Magnetic moments of Sr3NiO4F (I4/mcm)

The starting structure is that of Sr3AlO4F (I4/mcm), with Al replaced by Ni.

Method
VASP relaxed the atoms and the lattice in PBE+U, with PBE PAW potentials (O, F, Ni_pv, Sr_sv), a 520 eV cutoff, Gaussian smearing of 0.05 eV, U = 6.2 eV on Ni d and 5×5×5 k-points along the computed cell's own vectors. r2SCAN was run once at that geometry, with no U, from the same starting spins. The spins are collinear and spin–orbit coupling is left out, so no moment has an orbital part. An atom's moment is the part within a sphere round it, so the atoms' moments needn't add up to the cell's. In a test, such moments on V to Ni lay typically 0.2 to 0.4 μB from measured ordered moments. In a test, a search of spin orders like the one below ended with antiparallel spins for three in four known antiferromagnets, and with parallel ones for seven in eight ferromagnets.

Computing times, on virtual CPUs of a shared server
Method | k-points | Work | Runs | Total CPU time
PBE+U (VASP) | 5×5×5 | 1 cell of 18 atoms, relaxed | 10 | 4.9 h
r2SCAN (VASP) | 5×5×5 | 1 cell of 18 atoms, fixed geometry | 1 | 94 min
A total includes any relaxation, mostly from another method's geometry, and further runs for band edges, spin states, other properties or references, whose cells and meshes can differ.

The PBE+U formation energy is against the pure elements, each relaxed by the same method but with no U on Ni. It includes the fitted corrections of Wang et al. (2021) that the Materials Project uses: −0.687 eV for each O, −0.462 eV for each F and −2.541 eV for each Ni. In a test on known compounds, such values lay typically 0.05 eV per atom from measured enthalpies, and over 0.18 in one case of ten. It doesn't show whether the crystal is stable against other compounds.

Structure
The crystal is tetragonal (I4/mcm). Its 18-atom cell in JSON:
{"lattice_angstrom": [[-3.4153, 3.4153, 5.7125], [3.4153, -3.4153, 5.7125], [3.4153, 3.4153, -5.7125]], "species": ["O", "O", "O", "O", "O", "O", "O", "O", "F", "F", "Ni", "Ni", "Sr", "Sr", "Sr", "Sr", "Sr", "Sr"], "fractional": [[0.4974, 0.9974, 0.2069], [0.2095, 0.7095, 0.2069], [0.5026, 0.0026, 0.7931], [0.0026, 0.2095, 0.5], [0.7095, 0.5026, 0.5], [0.9974, 0.7905, 0.5], [0.2905, 0.4974, 0.5], [0.7905, 0.2905, 0.7931], [0.5, 0.5, 0.0], [0.0, 0.0, 0.0], [0.75, 0.25, 0.5], [0.25, 0.75, 0.5], [0.8339, 0.3339, 0.1677], [0.3339, 0.1661, 0.5], [0.6661, 0.8339, 0.5], [0.1661, 0.6661, 0.8323], [0.25, 0.25, 0.0], [0.75, 0.75, 0.0]]}

Spin moments in μB, in the same order of atoms:
PBE+U: 0.19 −0.19 −0.19 0.19 0.19 −0.19 −0.19 0.19 0.00 0.00 2.03 −2.03 0.00 0.00 0.00 0.00 0.00 0.00
r2SCAN: 0.22 −0.22 −0.22 0.22 0.22 −0.22 −0.22 0.22 0.00 0.00 1.87 −1.87 0.00 0.00 0.00 0.00 0.00 0.00

Results
Property | Method and value
Net spin moment of the 18-atom cell | PBE+U gives 0.00 μB, r2SCAN gives 0.00 μB
Formation energy | PBE+U gives −2.695 eV/atom
Volume | PBE+U gives 14.81 Å³ per atom

In PBE+U the state given has antiparallel spins that cancel, and a gap at the computed k-points. Its spins started with sizes of 3 μB on Ni. The crystal was first relaxed from a start with parallel spins, and one other pattern of signs was then tried at that geometry. That lay 3 meV per atom of Ni below the first state, so it was relaxed in its turn and is the one given. The first had parallel spins, with a net moment of 6.00 μB for this cell. So small a difference leaves the true order open. The relaxation kept the symmetry of the atoms and their starting spins. Any distortions of under 0.02 Å were then averaged out.